Relaxed structures from a DFT study of P on O's site in YOF (R-3m)

They can include metastable forms and reference structures, such as a clean host or a free molecule. Learned potentials proposed many of the starting structures, and made any amorphous part.

A periodic cell (F22O21PY22, charge -1), relaxed in r2SCAN:
66
Lattice="7.5924 -6.5752 0 -7.5924 -2.1917 6.2998 -1.8981 -7.6711 -6.2998" pbc="T T T"
F 0.248 -8.902 -5.772
Y 3.551 -12.94 -4.537
Y 1.85 -9.808 -4.543
P -1.912 -7.654 -4.384
O -0.008 -11.045 -4
O 3.757 -10.838 -3.969
O 1.975 -7.631 -3.991
O -0.012 -13.173 -2.26
O -1.91 -9.903 -2.304
O 5.696 -9.861 -2.264
O -5.687 -9.843 -2.283
O 1.824 -9.842 -2.308
O -3.904 -6.5 -2.264
O 0.071 -6.51 -2.269
Y -1.907 -7.659 -1.773
Y -3.783 -10.979 -1.713
Y -0.031 -10.952 -1.729
Y 3.766 -10.922 -1.708
Y -5.698 -7.668 -1.732
Y 1.895 -7.662 -1.717
Y 5.712 -7.678 -1.674
Y 0.008 -4.367 -1.735
F -5.572 -12.093 -0.783
F -1.898 -11.922 -0.712
F -3.758 -8.756 -0.703
F 3.65 -8.816 -0.737
F -0.041 -8.736 -0.692
F -1.939 -5.512 -0.699
F 0.062 -2.264 -0.68
F 1.85 -11.987 -0.649
F -7.535 -8.74 -0.633
F 1.944 -5.487 -0.649
F 5.539 -8.064 0.527
F -1.934 -13.932 0.555
F -5.574 -7.595 0.638
F -0.037 -4.526 0.641
F -3.796 -10.92 0.695
F -0.001 -10.908 0.702
F -1.89 -7.685 0.738
F 1.87 -7.698 0.692
F -3.791 -4.391 0.692
F 3.714 -4.281 0.656
Y -7.346 -8.593 1.739
Y -5.658 -5.422 1.747
Y -0.05 -2.477 1.729
Y -1.899 -12.023 1.751
Y -3.73 -8.771 1.758
Y 0.011 -8.779 1.762
Y 3.806 -8.788 1.756
Y -1.905 -5.561 1.767
Y 1.857 -5.535 1.754
O -1.874 -9.854 2.323
O 1.906 -9.857 2.31
O -3.796 -6.581 2.315
O 0.007 -6.614 2.319
O 3.74 -6.584 2.268
O -7.546 -6.475 2.297
O -1.952 -3.419 2.348
O -3.765 -8.774 4.027
O -1.851 -5.562 4.033
O -5.663 -5.478 4.021
O 0.015 -8.782 4.053
Y -3.783 -6.584 4.578
Y 0.013 -6.605 4.636
Y -5.671 -3.294 4.613
F -1.962 -7.716 5.698

A periodic cell (F22O21PY22, charge +1), relaxed in r2SCAN:
66
Lattice="7.5924 -6.5752 0 -7.5924 -2.1917 6.2998 -1.8981 -7.6711 -6.2998" pbc="T T T"
F 0.128 -9.017 -5.755
Y 1.841 -9.819 -4.551
Y 3.571 -12.947 -4.514
P -1.937 -7.854 -4.068
O 3.752 -10.853 -3.964
O 1.924 -7.632 -4.012
O -0.071 -11.083 -3.946
O -1.875 -9.158 -2.858
O 5.699 -9.855 -2.317
O -5.688 -9.843 -2.293
O 1.836 -9.824 -2.322
O 0.02 -13.2 -2.208
O -3.887 -6.48 -2.198
O 0.041 -6.513 -2.231
Y 0.031 -4.362 -1.79
Y -3.887 -10.992 -1.702
Y 0.08 -10.972 -1.726
Y 3.774 -10.875 -1.703
Y -5.679 -7.683 -1.721
Y 1.883 -7.652 -1.713
Y 5.683 -7.68 -1.722
Y -1.91 -7.42 -1.486
F -1.898 -11.667 -0.886
F -5.616 -12.065 -0.778
F 0.052 -2.271 -0.782
F 1.866 -11.946 -0.657
F -3.633 -8.844 -0.709
F -0.149 -8.818 -0.685
F 3.641 -8.797 -0.714
F 1.969 -5.5 -0.658
F -7.562 -8.81 -0.6
F -1.945 -5.352 -0.637
F 5.607 -8.164 0.491
F -5.556 -7.629 0.613
F 0.009 -4.62 0.599
F -1.927 -14.11 0.654
F -3.824 -10.978 0.698
F -0.003 -10.962 0.71
F 1.836 -7.705 0.684
F -3.769 -4.375 0.747
F 3.709 -4.28 0.694
F -1.887 -7.618 0.774
Y -0.014 -2.566 1.455
Y 3.825 -8.793 1.737
Y -7.39 -8.624 1.726
Y -5.643 -5.435 1.741
Y -1.901 -12.018 1.752
Y -3.758 -8.783 1.762
Y 0.02 -8.8 1.766
Y 1.869 -5.572 1.771
Y -1.905 -5.548 1.853
O -1.887 -9.852 2.284
O 1.914 -9.856 2.3
O -3.79 -6.597 2.334
O 3.78 -6.591 2.267
O -7.543 -6.517 2.269
O 0.009 -6.62 2.366
O -1.843 -3.406 2.399
O -3.788 -8.795 4.012
O -5.655 -5.49 4.004
O 0.001 -8.79 4.051
O -1.866 -5.564 4.109
Y -3.802 -6.616 4.599
Y 0.018 -6.638 4.624
Y -5.676 -3.302 4.571
F -1.952 -7.78 5.757

A periodic cell (F22O21PY22, charge +3), relaxed in r2SCAN:
66
Lattice="7.5924 -6.5752 0 -7.5924 -2.1917 6.2998 -1.8981 -7.6711 -6.2998" pbc="T T T"
F -0.188 -8.604 -5.458
Y 3.509 -12.935 -4.923
Y -1.896 -9.954 -4.488
Y 1.822 -9.747 -4.53
O 3.696 -10.941 -4.078
O 1.923 -14.143 -4.021
O 0.022 -10.948 -3.983
O 1.825 -7.548 -3.907
P -2.061 -7.198 -3.485
O -0.696 -6.698 -2.678
O -3.378 -6.697 -2.561
O 0.012 -13.173 -2.304
O 1.954 -9.862 -2.264
O 5.674 -9.892 -2.325
O -5.65 -9.848 -2.31
O -1.839 -9.97 -2.153
Y 3.859 -10.955 -1.766
Y -5.68 -7.703 -1.817
Y -0.052 -4.318 -1.753
Y -3.818 -11.004 -1.684
Y 0.079 -11.043 -1.717
Y 2.058 -7.758 -1.651
Y 5.758 -7.684 -1.727
Y -1.852 -8.036 -1.171
F 2.109 -12.163 -0.882
F 1.559 -5.678 -0.941
F -7.489 -8.751 -0.773
F -1.909 -12.046 -0.662
F 3.893 -8.768 -0.668
F -0.014 -2.23 -0.673
F -5.762 -11.973 -0.602
F -3.849 -8.747 -0.612
F 0.141 -8.678 -0.588
F -1.883 -5.594 -0.61
F -1.848 -14.184 0.531
F 3.537 -4.406 0.494
F 0.11 -10.965 0.626
F -5.626 -7.585 0.622
F -3.831 -10.899 0.745
F 2.006 -7.635 0.721
F -3.782 -4.353 0.664
F 0.016 -4.368 0.694
F 5.819 -7.546 0.764
F -1.893 -7.722 0.971
Y -7.415 -8.548 1.462
Y -1.904 -12.049 1.689
Y 3.853 -8.746 1.746
Y 1.834 -5.481 1.736
Y -5.651 -5.414 1.733
Y -3.789 -8.784 1.843
Y 0.076 -8.782 1.837
Y -1.911 -5.452 1.755
O -1.841 -9.905 2.314
O 1.96 -9.835 2.33
O -3.82 -6.567 2.283
O -0.006 -6.566 2.288
O -7.55 -6.534 2.282
O -1.872 -3.279 2.323
O -5.722 -5.457 4.01
O -1.949 -5.46 4.022
O -3.757 -8.785 4.055
O 0.035 -8.758 4.057
Y -3.847 -6.548 4.487
Y -0.015 -6.541 4.53
Y -5.675 -3.284 4.582
F -1.935 -7.627 5.496

A periodic cell (F22O21PY22, atomic moments summing to 0.6 μB), relaxed in r2SCAN:
66
Lattice="7.5924 -6.5752 0 -7.5924 -2.1917 6.2998 -1.8981 -7.6711 -6.2998" pbc="T T T"
F 0.23 -8.86 -5.767
Y 1.845 -9.797 -4.562
Y 3.518 -12.919 -4.541
P -1.917 -7.688 -4.353
O -0.026 -11.047 -4.019
O 3.748 -10.837 -3.98
O 1.974 -7.619 -3.991
O -1.915 -9.793 -2.38
O -0.015 -13.169 -2.269
O 5.7 -9.864 -2.284
O -5.679 -9.833 -2.293
O 1.815 -9.832 -2.325
O -3.872 -6.516 -2.278
O 0.037 -6.528 -2.287
Y -0.03 -10.937 -1.755
Y 0.017 -4.364 -1.755
Y -3.789 -10.96 -1.721
Y 3.76 -10.91 -1.717
Y -5.701 -7.661 -1.735
Y 1.897 -7.658 -1.715
Y 5.708 -7.681 -1.689
Y -1.909 -7.605 -1.656
F -5.574 -12.075 -0.778
F 1.861 -11.987 -0.684
F -1.9 -11.915 -0.733
F -3.752 -8.758 -0.693
F 3.656 -8.815 -0.748
F -0.046 -8.736 -0.683
F -1.946 -5.492 -0.695
F 1.927 -5.495 -0.676
F 0.072 -2.271 -0.674
F -7.546 -8.736 -0.621
F 5.563 -8.07 0.523
F -1.928 -14.03 0.598
F -5.572 -7.591 0.63
F -0.039 -4.561 0.623
F 3.699 -4.282 0.648
F -3.791 -10.923 0.694
F 0.002 -10.92 0.687
F -1.892 -7.675 0.697
F 1.879 -7.697 0.689
F -3.793 -4.387 0.688
Y -1.896 -12.022 1.74
Y 3.807 -8.786 1.743
Y -7.316 -8.582 1.73
Y 1.852 -5.548 1.747
Y -5.652 -5.417 1.731
Y -0.06 -2.538 1.652
Y -3.727 -8.775 1.759
Y 0.023 -8.79 1.764
Y -1.917 -5.566 1.781
O -1.868 -9.854 2.31
O 1.913 -9.854 2.305
O -3.795 -6.588 2.31
O -0.002 -6.624 2.319
O 3.746 -6.575 2.265
O -7.539 -6.485 2.283
O -1.941 -3.426 2.345
O -3.759 -8.775 4.027
O -1.858 -5.559 4.042
O -5.66 -5.475 4.009
O 0.019 -8.788 4.06
Y -3.787 -6.585 4.576
Y 0.012 -6.604 4.621
Y -5.658 -3.294 4.601
F -1.944 -7.734 5.732

A periodic cell (F22O21PY22, charge +5), relaxed in r2SCAN:
66
Lattice="7.5924 -6.5752 0 -7.5924 -2.1917 6.2998 -1.8981 -7.6711 -6.2998" pbc="T T T"
F -0.175 -8.661 -5.508
Y 3.447 -12.97 -5.005
Y 1.811 -9.761 -4.514
O 3.667 -11.024 -4.089
O 1.956 -14.178 -3.994
O -0.074 -10.937 -3.864
O 1.808 -7.588 -3.88
P -2.365 -7.508 -3.429
O -1.059 -6.726 -3.018
O -2.092 -8.936 -2.778
O 5.69 -9.904 -2.4
O -3.425 -6.812 -2.42
O 1.997 -9.894 -2.276
O -5.614 -9.845 -2.278
O 0.087 -13.194 -2.2
O 3.775 -6.553 -2.193
Y 3.885 -10.958 -1.788
Y -5.602 -7.724 -1.765
Y 5.73 -7.687 -1.761
Y -0.033 -4.311 -1.841
Y -3.834 -10.927 -1.652
Y 0.242 -11.083 -1.64
Y 2.091 -7.818 -1.627
F 0.541 -6.345 -1.068
Y -1.603 -7.559 -0.958
F 2.148 -12.148 -0.81
F -1.825 -11.633 -0.82
F -7.491 -8.783 -0.761
F -0.012 -2.263 -0.775
F 3.898 -8.845 -0.704
F -5.715 -12 -0.608
F 0.041 -8.914 -0.648
F -1.899 -5.427 -0.575
F -3.498 -8.757 -0.549
F 3.392 -4.518 0.434
F -1.889 -14.217 0.614
F -5.532 -7.684 0.613
F 5.732 -7.658 0.617
F 0.154 -4.449 0.613
F 0.152 -11.026 0.701
F 2.004 -7.64 0.709
F -3.73 -4.345 0.734
F -3.852 -10.944 0.77
F -1.795 -7.661 1.121
Y -7.393 -8.606 1.45
Y 0.019 -2.398 1.483
Y -1.889 -12.044 1.669
Y 3.885 -8.768 1.741
Y -5.591 -5.45 1.739
Y -3.779 -8.793 1.846
Y 0.115 -8.83 1.875
Y 1.864 -5.515 1.87
Y -1.856 -5.419 1.862
O -7.495 -6.585 2.25
O -1.852 -9.905 2.301
O -3.743 -6.557 2.299
O 2.005 -9.868 2.359
O 0.049 -6.574 2.374
O -1.766 -3.266 2.362
O 0.055 -8.792 4.068
O -5.681 -5.542 4.052
O -1.854 -5.396 4.097
Y -3.74 -6.497 4.479
Y 0.045 -6.592 4.569
Y -5.641 -3.308 4.577
F -1.902 -7.629 5.45

A periodic cell (F22O21PY22, charge +4, atomic moments summing to 0.7 μB), relaxed in r2SCAN:
66
Lattice="7.5924 -6.5752 0 -7.5924 -2.1917 6.2998 -1.8981 -7.6711 -6.2998" pbc="T T T"
F -0.195 -8.584 -5.451
Y 3.432 -12.944 -4.98
Y -1.892 -9.988 -4.57
Y 1.827 -9.746 -4.522
O 1.911 -14.133 -4.013
O 3.685 -11.001 -4.049
O 0.007 -10.943 -3.991
O 1.828 -7.546 -3.889
P -2.119 -7.211 -3.521
O -0.792 -6.793 -2.775
O -3.347 -6.828 -2.567
O 0.004 -13.145 -2.291
O 1.946 -9.854 -2.26
O 5.673 -9.895 -2.321
O -5.636 -9.828 -2.3
O -1.847 -9.808 -2.212
Y -5.706 -7.69 -1.81
Y -0.03 -4.269 -1.75
Y -3.805 -10.962 -1.687
Y 0.059 -11.003 -1.726
Y 3.842 -10.913 -1.743
Y 5.763 -7.674 -1.73
Y 2.084 -7.76 -1.625
Y -1.855 -7.963 -1.053
F 1.48 -5.716 -0.976
F 2.124 -12.158 -0.896
F -7.492 -8.732 -0.776
F -1.9 -12.005 -0.67
F 3.9 -8.78 -0.664
F -0.006 -2.219 -0.667
F -5.753 -11.958 -0.59
F -3.824 -8.739 -0.57
F 0.135 -8.645 -0.58
F -1.872 -5.641 -0.63
F 3.486 -4.418 0.468
F -1.859 -14.24 0.6
F 0.118 -10.962 0.627
F -5.604 -7.574 0.615
F 2.014 -7.63 0.732
F 5.797 -7.536 0.743
F -3.761 -4.36 0.662
F 0.001 -4.377 0.681
F -3.826 -10.919 0.775
F -1.878 -7.721 1.046
Y -7.354 -8.558 1.436
Y -1.903 -12.054 1.7
Y -5.647 -5.409 1.73
Y 3.857 -8.743 1.753
Y 1.816 -5.485 1.755
Y -1.912 -5.439 1.783
Y -3.781 -8.795 1.873
Y 0.097 -8.786 1.862
O -1.829 -9.916 2.321
O 1.981 -9.835 2.335
O -7.544 -6.565 2.296
O -3.819 -6.563 2.285
O -0.007 -6.561 2.312
O -1.857 -3.264 2.322
O -5.719 -5.441 4.013
O -1.942 -5.426 4.03
O -3.752 -8.774 4.075
O 0.047 -8.753 4.071
Y -3.838 -6.52 4.476
Y -0.013 -6.529 4.545
Y -5.653 -3.271 4.583
F -1.932 -7.602 5.472

A periodic cell (F22O21PY22, charge +5), relaxed in r2SCAN:
66
Lattice="7.5924 -6.5752 0 -7.5924 -2.1917 6.2998 -1.8981 -7.6711 -6.2998" pbc="T T T"
F -0.183 -8.686 -5.547
Y 3.468 -12.998 -4.939
Y 1.813 -9.826 -4.542
O 3.688 -11.028 -4.058
O -0.074 -10.982 -3.936
O 1.811 -7.629 -3.927
P -2.014 -7.173 -3.474
O -1.974 -8.706 -3.142
O -0.728 -6.688 -2.662
O -3.286 -6.732 -2.594
O 5.699 -9.993 -2.327
O 1.986 -9.915 -2.281
O 3.835 -6.663 -2.254
O -0.046 -13.195 -2.246
Y 3.879 -11.005 -1.752
Y -5.736 -7.767 -1.811
Y 5.736 -7.756 -1.753
Y -0.005 -4.433 -1.828
Y 0.226 -11.089 -1.715
Y -3.973 -11.042 -1.682
Y 2.072 -7.812 -1.648
F -1.859 -10.485 -1.168
Y -1.876 -7.969 -1.012
F 1.628 -5.724 -0.952
F 2.129 -12.226 -0.903
F -7.544 -8.818 -0.796
F -0.014 -2.326 -0.783
F -3.845 -8.794 -0.678
F 3.902 -8.844 -0.681
F 0.112 -8.745 -0.66
F -5.786 -12.024 -0.626
F -1.939 -5.756 -0.546
F -1.866 -13.901 0.377
F 3.523 -4.417 0.538
F 0.059 -11.113 0.594
F -5.595 -7.669 0.589
F -0.002 -4.522 0.607
F -3.799 -11.026 0.699
F 2.005 -7.707 0.707
F 5.824 -7.61 0.733
F -3.741 -4.412 0.677
F -1.888 -7.818 1.079
Y -7.374 -8.638 1.414
Y -0.007 -2.445 1.457
Y 3.854 -8.811 1.72
Y -5.628 -5.504 1.714
Y -1.903 -12.1 1.754
Y 0.087 -8.893 1.805
Y -1.909 -5.512 1.817
Y 1.816 -5.548 1.755
Y -3.796 -8.87 1.854
O -1.858 -9.986 2.318
O 1.965 -9.926 2.279
O 0.004 -6.657 2.273
O -7.527 -6.64 2.251
O -3.797 -6.637 2.304
O 3.807 -6.513 2.295
O -1.81 -3.326 2.362
O 0.026 -8.869 4.012
O -5.708 -5.538 3.982
O -3.809 -2.226 3.96
O -1.895 -5.493 4.101
Y -0.02 -6.715 4.479
Y -3.85 -6.626 4.504
Y -5.693 -3.372 4.531
F -1.922 -7.714 5.5

A periodic cell (F22O21PY22, charge +1), relaxed in r2SCAN:
66
Lattice="7.5924 -6.5752 0 -7.5924 -2.1917 6.2998 -1.8981 -7.6711 -6.2998" pbc="T T T"
F -0.21 -8.666 -5.378
Y 3.448 -12.818 -4.875
Y 1.776 -9.757 -4.55
Y -1.954 -10.049 -4.537
O -0.025 -11.035 -4.008
O 3.698 -10.842 -4.035
O 1.916 -7.617 -4.011
P -2.316 -7.5 -3.821
O -3.454 -6.751 -2.641
O 0.02 -13.222 -2.279
O 1.853 -9.858 -2.309
O 5.717 -9.907 -2.304
O -5.664 -9.822 -2.347
O -1.829 -9.943 -2.198
O 0.073 -6.588 -2.207
Y 3.832 -10.92 -1.786
Y -5.652 -7.713 -1.813
Y -3.786 -10.961 -1.695
Y 0.035 -11.035 -1.737
Y 1.947 -7.682 -1.72
Y 5.725 -7.72 -1.748
Y 0.026 -4.393 -1.73
Y -1.682 -7.792 -1.419
F 2.134 -12.17 -0.888
F 3.735 -8.84 -0.788
F -1.885 -12.035 -0.699
F -7.534 -8.807 -0.66
F -3.76 -8.67 -0.682
F -2.002 -5.571 -0.654
F 1.923 -5.507 -0.683
F 0.105 -2.248 -0.688
F -5.774 -11.84 -0.623
F 0.095 -8.827 -0.567
F 5.622 -7.99 0.5
F 3.602 -4.169 0.505
F -1.947 -14.109 0.562
F 0.112 -11.055 0.631
F -5.682 -7.624 0.648
F -3.772 -10.908 0.667
F 1.931 -7.689 0.709
F -0.065 -4.466 0.653
F -3.807 -4.351 0.684
F -1.85 -7.716 0.823
Y -1.879 -12.057 1.701
Y -3.767 -8.798 1.735
Y 3.832 -8.765 1.71
Y -5.659 -5.466 1.724
Y 1.824 -5.519 1.721
Y 0.051 -8.797 1.802
Y -7.499 -8.655 1.751
Y -1.928 -5.504 1.772
O 3.776 -6.482 2.207
O -1.84 -9.911 2.269
O 1.922 -9.867 2.324
O -3.798 -6.598 2.256
O -0.018 -6.589 2.313
O -7.565 -6.547 2.307
O -1.911 -3.364 2.354
O -3.762 -8.793 3.982
O 0.007 -8.774 4.047
O -5.67 -5.486 3.979
O -1.935 -5.493 4.071
Y -3.831 -6.602 4.485
Y 0.01 -6.58 4.58
Y -5.683 -3.277 4.567
F -1.967 -7.719 5.565

A periodic cell (F22O21PY22, charge +1), relaxed in r2SCAN:
66
Lattice="7.5924 -6.5752 0 -7.5924 -2.1917 6.2998 -1.8981 -7.6711 -6.2998" pbc="T T T"
F 0.17 -8.851 -5.778
Y 3.628 -13.037 -4.578
Y 1.856 -9.815 -4.571
Y -1.881 -10.046 -4.534
O 0.014 -10.988 -3.978
O 3.733 -10.943 -4.024
O 1.928 -7.582 -3.988
P -1.618 -7.488 -3.899
O -0.477 -6.778 -2.706
O -0.027 -13.141 -2.297
O -5.669 -9.859 -2.306
O 5.665 -9.887 -2.306
O 1.892 -9.837 -2.299
O -1.94 -9.918 -2.23
O -3.886 -6.558 -2.202
O 3.819 -6.6 -2.223
Y -5.725 -7.656 -1.79
Y -0.052 -4.338 -1.786
Y -3.808 -11.011 -1.715
Y -0.021 -10.953 -1.71
Y 3.773 -10.968 -1.731
Y 1.931 -7.733 -1.728
Y 5.729 -7.676 -1.686
Y -2.103 -7.79 -1.44
F 1.621 -5.63 -0.927
F -7.529 -8.743 -0.751
F -5.591 -12.111 -0.705
F -1.914 -11.983 -0.693
F 1.837 -11.956 -0.677
F 3.824 -8.762 -0.659
F -0.025 -8.645 -0.677
F -1.828 -5.555 -0.665
F -0.038 -2.264 -0.678
F -3.861 -8.869 -0.597
F -1.814 -14.045 0.546
F -5.497 -7.514 0.564
F 3.62 -4.425 0.602
F -0.019 -10.894 0.693
F 1.926 -7.662 0.662
F -3.754 -4.406 0.657
F 0.031 -4.441 0.671
F -3.789 -10.96 0.763
F -1.924 -7.713 0.809
F 5.811 -7.621 0.802
Y -7.258 -8.518 1.447
Y -1.911 -12.05 1.715
Y 3.839 -8.757 1.74
Y 1.851 -5.512 1.748
Y -5.63 -5.397 1.731
Y -3.731 -8.789 1.83
Y 0.036 -8.781 1.777
Y -1.9 -5.509 1.759
O 1.946 -9.832 2.275
O -3.799 -6.578 2.325
O -0.005 -6.604 2.288
O 3.755 -6.566 2.273
O -7.5 -6.507 2.277
O -1.903 -3.348 2.299
O -1.863 -9.87 2.356
O 0.028 -8.782 4.049
O -5.695 -5.459 4.03
O -1.891 -5.527 4.006
Y -3.804 -6.575 4.561
Y -0.016 -6.574 4.575
Y -5.658 -3.298 4.566
F -1.908 -7.657 5.672

A periodic cell (F22O21PY22, charge +2, atomic moments summing to 0.7 μB), relaxed in r2SCAN:
66
Lattice="7.5924 -6.5752 0 -7.5924 -2.1917 6.2998 -1.8981 -7.6711 -6.2998" pbc="T T T"
F -0.182 -8.673 -5.42
Y 3.419 -12.88 -4.876
Y 1.804 -9.773 -4.556
O -0.027 -11.041 -4.016
O 3.69 -10.897 -4.023
O 1.941 -7.62 -4.013
P -2.234 -7.541 -3.866
O -3.268 -6.829 -2.768
O -0.019 -13.204 -2.26
O -5.673 -9.851 -2.329
O -1.858 -9.885 -2.25
O 5.71 -9.889 -2.306
O 1.85 -9.837 -2.303
O 0.048 -6.586 -2.24
Y 3.813 -10.852 -1.76
Y -5.751 -7.748 -1.751
Y 0.018 -11.013 -1.744
Y -3.793 -10.949 -1.708
Y 1.948 -7.661 -1.717
Y 5.72 -7.7 -1.744
Y 0.011 -4.394 -1.748
Y -1.661 -7.774 -1.384
F 2.191 -12.212 -0.973
F 3.749 -8.812 -0.767
F -1.905 -12.038 -0.686
F -7.525 -8.792 -0.658
F -3.766 -8.621 -0.697
F -2.035 -5.571 -0.672
F 1.896 -5.506 -0.695
F 0.057 -2.262 -0.658
F -5.769 -11.893 -0.625
F 0.098 -8.826 -0.557
F 3.592 -4.222 0.529
F -1.929 -14.184 0.648
F 0.131 -11.076 0.603
F 5.583 -7.833 0.55
F -0.066 -4.496 0.65
F -3.782 -10.91 0.67
F 1.94 -7.675 0.719
F -5.681 -7.61 0.651
F -3.833 -4.343 0.675
F -1.842 -7.708 0.83
Y -1.884 -12.064 1.705
Y -3.741 -8.793 1.743
Y 3.815 -8.768 1.725
Y -7.408 -8.655 1.725
Y -5.665 -5.452 1.738
Y 1.821 -5.54 1.742
Y -0.016 -2.447 1.682
Y 0.056 -8.794 1.821
Y -1.944 -5.502 1.777
O -1.833 -9.911 2.267
O 1.917 -9.864 2.333
O -7.567 -6.558 2.3
O -3.808 -6.592 2.262
O -0.031 -6.591 2.332
O 3.775 -6.489 2.283
O -1.901 -3.338 2.314
O -3.759 -8.781 3.99
O -5.695 -5.479 3.988
O 0.008 -8.773 4.073
O -1.945 -5.466 4.053
Y -3.843 -6.581 4.493
Y -0.026 -6.569 4.592
Y -5.69 -3.294 4.578
F -1.964 -7.665 5.554

A periodic cell (F22O21PY22, charge +4, atomic moments summing to 0.7 μB), relaxed in r2SCAN:
66
Lattice="7.5924 -6.5752 0 -7.5924 -2.1917 6.2998 -1.8981 -7.6711 -6.2998" pbc="T T T"
F -0.03 -8.842 -5.691
Y 3.541 -13.04 -4.732
Y 1.813 -9.841 -4.561
O 3.706 -10.993 -4.076
O -0.089 -10.989 -3.915
O 1.811 -7.611 -3.936
P -1.713 -7.556 -3.758
O -1.92 -8.904 -2.966
O -0.779 -6.653 -2.824
O 5.676 -9.929 -2.409
O 0.015 -13.182 -2.256
O -5.659 -9.878 -2.32
O 1.939 -9.901 -2.301
O 3.825 -6.662 -2.253
O -3.737 -6.634 -2.284
Y -0.02 -4.35 -1.906
Y 3.832 -10.988 -1.784
Y -5.669 -7.7 -1.83
Y 5.726 -7.714 -1.76
Y -3.951 -11.078 -1.666
Y 0.151 -11.045 -1.686
Y 2.031 -7.812 -1.668
Y -2.089 -7.551 -1.128
F 1.582 -5.705 -1.093
F -1.901 -11.627 -0.881
F -7.53 -8.794 -0.804
F -0.121 -8.685 -0.791
F -0.049 -2.31 -0.81
F -5.723 -12.086 -0.684
F 1.957 -12.067 -0.721
F -3.627 -8.987 -0.656
F 3.875 -8.813 -0.666
F -1.832 -5.45 -0.6
F -5.436 -7.697 0.514
F -1.83 -14.153 0.583
F 0.062 -10.924 0.647
F 1.894 -7.686 0.647
F 0.098 -4.531 0.583
F 3.542 -4.436 0.592
F -3.706 -4.398 0.705
F -3.878 -11.008 0.76
F 5.848 -7.669 0.768
F -1.896 -7.697 0.983
Y -7.267 -8.56 1.357
Y 0.023 -2.508 1.418
Y -1.917 -12.054 1.663
Y 3.875 -8.797 1.727
Y -5.598 -5.415 1.697
Y -3.77 -8.851 1.841
Y 0.056 -8.818 1.779
Y 1.838 -5.551 1.789
Y -1.909 -5.511 1.86
O -7.471 -6.566 2.17
O 3.77 -6.587 2.243
O -1.863 -9.921 2.288
O 1.972 -9.844 2.27
O -3.813 -6.622 2.319
O -0.003 -6.605 2.332
O -1.764 -3.346 2.379
O 0.015 -8.806 4.02
O -5.707 -5.475 3.978
O -1.935 -5.547 4.086
Y -3.87 -6.635 4.541
Y -5.673 -3.315 4.52
Y -0.018 -6.637 4.554
F -1.935 -7.706 5.621

A periodic cell (F44O43PY44, charge -1), relaxed in r2SCAN:
132
Lattice="-1.8981 -1.0959 12.5995 -11.3886 2.1917 -6.2998 3.7962 -10.9587 -6.2998" pbc="T T T"
P -7.612 -8.752 -10.639
O -5.604 -7.612 -8.564
O -7.583 -4.381 -8.606
Y -7.598 -8.763 -8.049
Y -3.786 -8.764 -8.036
Y -5.686 -5.461 -8.042
F -1.915 -9.883 -7.003
F -7.594 -6.581 -7
F -3.751 -6.549 -6.958
F -9.474 -3.279 -7.006
F -0.129 -8.682 -5.655
F -7.601 -8.766 -5.583
F -3.811 -8.762 -5.626
F -9.501 -5.492 -5.633
F -5.699 -5.476 -5.637
F -1.894 -5.447 -5.604
F -7.579 -2.211 -5.632
Y -5.718 -9.862 -4.575
Y -1.961 -9.852 -4.575
Y 1.65 -9.662 -4.558
Y -7.603 -6.59 -4.581
Y -3.81 -6.559 -4.573
Y -0.044 -6.504 -4.564
Y -9.478 -3.324 -4.582
Y -5.707 -3.291 -4.591
Y -7.59 -0.005 -4.588
O -5.699 -7.666 -4.028
O -1.927 -7.651 -4.005
O 1.834 -7.555 -3.986
O -7.605 -4.408 -4.043
O -3.801 -4.37 -4.026
O -9.469 -1.152 -4.047
O -5.684 -1.101 -4.03
O -5.741 -3.295 -2.353
O -5.703 -9.853 -2.299
O -1.912 -9.853 -2.307
O 1.799 -9.787 -2.254
O -7.606 -6.575 -2.31
O -3.822 -6.566 -2.304
O -0.037 -6.548 -2.284
O -9.498 -3.265 -2.337
O -1.917 -3.276 -2.292
O -11.403 -0.094 -2.263
O -7.608 0.008 -2.318
O -3.808 -0.003 -2.307
Y -5.702 -7.661 -1.762
Y -7.614 -4.378 -1.761
Y -3.827 -4.37 -1.751
Y -9.498 -1.093 -1.759
Y -5.714 -1.105 -1.763
Y -9.493 -7.674 -1.705
Y -1.921 -7.657 -1.74
Y 1.885 -7.637 -1.727
Y -0.009 -4.367 -1.749
Y -1.903 -1.089 -1.711
F -9.488 -5.333 -0.755
F -3.955 -2.241 -0.763
F -3.789 -8.78 -0.707
F -7.559 -8.71 -0.675
F -0.063 -8.734 -0.657
F -1.949 -5.483 -0.701
F -5.718 -5.448 -0.712
F 0.051 -2.25 -0.698
F -7.601 -2.188 -0.711
F -9.507 1.113 -0.702
F -9.572 -7.366 0.534
F -2.062 -1.435 0.508
F -5.58 -7.603 0.628
F -0.026 -4.52 0.632
F -0.001 -10.961 0.668
F -1.921 -7.67 0.691
F -7.586 -4.356 0.671
F -3.804 -4.393 0.667
F -9.492 -1.079 0.666
F -5.734 -1.083 0.679
Y -3.746 -8.771 1.733
Y 0.009 -8.777 1.736
Y -7.345 -8.629 1.72
Y -9.496 -5.451 1.722
Y -1.927 -5.535 1.745
Y -5.67 -5.43 1.725
Y -0.044 -2.469 1.71
Y -11.383 -2.177 1.727
Y -7.585 -2.186 1.711
Y -3.798 -2.188 1.721
O -5.601 -9.854 2.296
O -1.879 -9.869 2.285
O 1.888 -9.865 2.28
O -3.807 -6.583 2.308
O -0.004 -6.604 2.297
O -7.55 -6.498 2.277
O -1.956 -3.39 2.323
O -9.485 -3.258 2.275
O -5.685 -3.28 2.273
O -11.395 0.003 2.283
O -7.622 0.008 2.284
O -3.871 0.011 2.261
O -3.772 -8.76 4.017
O -0.002 -8.782 4.025
O -5.673 -5.462 4.01
O -1.897 -5.505 4.024
O -11.377 -2.193 3.994
O -7.554 -2.203 3.96
O -3.792 -2.176 4.001
Y -9.473 -3.279 4.54
Y -5.682 -3.275 4.548
Y -1.902 -9.868 4.554
Y -3.789 -6.574 4.575
Y 0.006 -6.574 4.568
Y -1.904 -3.301 4.575
Y -11.391 0.002 4.587
Y -7.599 -0.007 4.552
Y -3.81 0.011 4.561
F -9.369 -1.165 5.529
F -1.889 -7.652 5.62
F -7.581 -4.367 5.595
F -3.794 -4.373 5.622
F 0.005 -4.42 5.635
F -5.701 -1.091 5.606
F -1.891 -1.076 5.603
F -0.087 -10.979 5.652
F -11.109 -0.084 6.825
F -0.016 -6.56 6.997
F -5.692 -3.278 6.971
F -1.899 -3.271 6.98
F -7.574 0.006 6.973
Y -3.808 -4.356 8.035
Y -5.695 -1.1 8.027
Y -1.9 -1.094 8.038
O -1.909 -5.438 8.591
O -3.799 -2.181 8.58
O -1.903 -1.089 10.321
